Relaxed structures: In2AsBi

Films of In2AsBi with (110) faces were cut to different thicknesses. Each has the bulk's composition, and bare surfaces. The in-plane lattice was held at the bulk's, and all atoms relaxed.

The (110) surface of In2AsBi (I-42d), 4.6 Å film, relaxed in r2SCAN (VASP):
8
Lattice="7.8464 -0.1534 0 -2.4155 7.4669 0 0 0 15.5891" pbc="T T F"
Bi 6.447 3.714 6.13
As 3.726 0.076 6.561
In -0.924 6.437 7.441
In 4.178 2.495 7.496
In 0.255 2.572 8.093
In 2.999 6.36 8.148
As 7.649 -0.001 9.028
Bi 2.524 3.791 9.459

The (110) surface of In2AsBi (I-42d), 4.6 Å film, relaxed in PBEsol (Quantum ESPRESSO):
8
Lattice="7.8066 -0.1448 0 -2.3958 7.4313 0 0 0 15.5891" pbc="T T F"
Bi 6.411 3.709 6.135
As 3.707 0.08 6.545
In 4.163 2.484 7.507
In -0.909 6.406 7.45
In 0.259 2.556 8.082
In 2.995 6.334 8.139
As 7.61 0.008 9.044
Bi 2.508 3.782 9.454

The (110) surface of In2AsBi (I-42d), 6.9 Å film, relaxed in r2SCAN (VASP):
12
Lattice="7.8464 -0.1534 0 -2.4155 7.4669 0 0 0 17.8896" pbc="T T F"
Bi -1.106 3.704 6.27
As 1.492 7.371 6.543
In 4.174 2.463 7.032
In -0.919 6.48 7.173
As 7.66 -0.015 8.945
Bi 2.498 3.818 8.945
In 2.614 6.743 8.9
In -0.268 2.861 8.99
In -1.038 6.319 10.717
In 4.28 2.606 10.857
As -1.194 3.754 11.347
Bi 1.565 7.301 11.619

The (110) surface of In2AsBi (I-42d), 6.9 Å film, relaxed in PBEsol (Quantum ESPRESSO):
12
Lattice="7.8066 -0.1448 0 -2.3958 7.4313 0 0 0 17.8896" pbc="T T F"
Bi -1.075 3.687 6.329
As 1.502 7.349 6.495
In 4.16 2.459 7.058
In -0.884 6.464 7.194
As 7.616 -0.004 8.945
Bi 2.471 3.817 8.945
In 2.598 6.734 8.851
In -0.284 2.852 9.039
In -1.033 6.264 10.695
In 4.26 2.593 10.832
As -1.19 3.724 11.395
Bi 1.57 7.25 11.561

The (110) surface of In2AsBi (I-42d), 9.2 Å film, relaxed in r2SCAN (VASP):
16
Lattice="7.8464 -0.1534 0 -2.4155 7.4669 0 0 0 20.1901" pbc="T T F"
Bi -1.114 3.705 6.331
As 3.879 -0.066 6.421
In 4.202 2.422 7.186
In -0.83 6.441 7.327
In 2.767 6.606 8.596
As 7.711 -0.059 9.001
In -0.188 2.797 8.953
Bi 2.581 3.753 9.137
Bi 3.789 0.02 11.053
As 6.503 3.675 11.189
In -1.395 6.53 11.237
In 3.975 2.872 11.594
In 0.378 2.707 12.863
In 2.994 6.155 13.004
As 2.671 3.667 13.769
Bi -2.322 7.438 13.859

The (110) surface of In2AsBi (I-42d), 9.2 Å film, relaxed in PBEsol (Quantum ESPRESSO):
16
Lattice="7.8066 -0.1448 0 -2.3958 7.4313 0 0 0 20.1901" pbc="T T F"
As 3.856 -0.047 6.398
Bi -1.107 3.684 6.366
In 4.182 2.414 7.247
In -0.798 6.407 7.354
In 2.763 6.573 8.555
As 7.668 -0.054 9
In -0.19 2.778 8.972
Bi 2.564 3.747 9.194
Bi 3.761 0.031 10.997
As 6.47 3.662 11.191
In -1.388 6.493 11.218
In 3.961 2.858 11.635
In 0.4 2.692 12.836
In 2.984 6.13 12.943
As 2.658 3.669 13.792
Bi -2.305 7.399 13.824
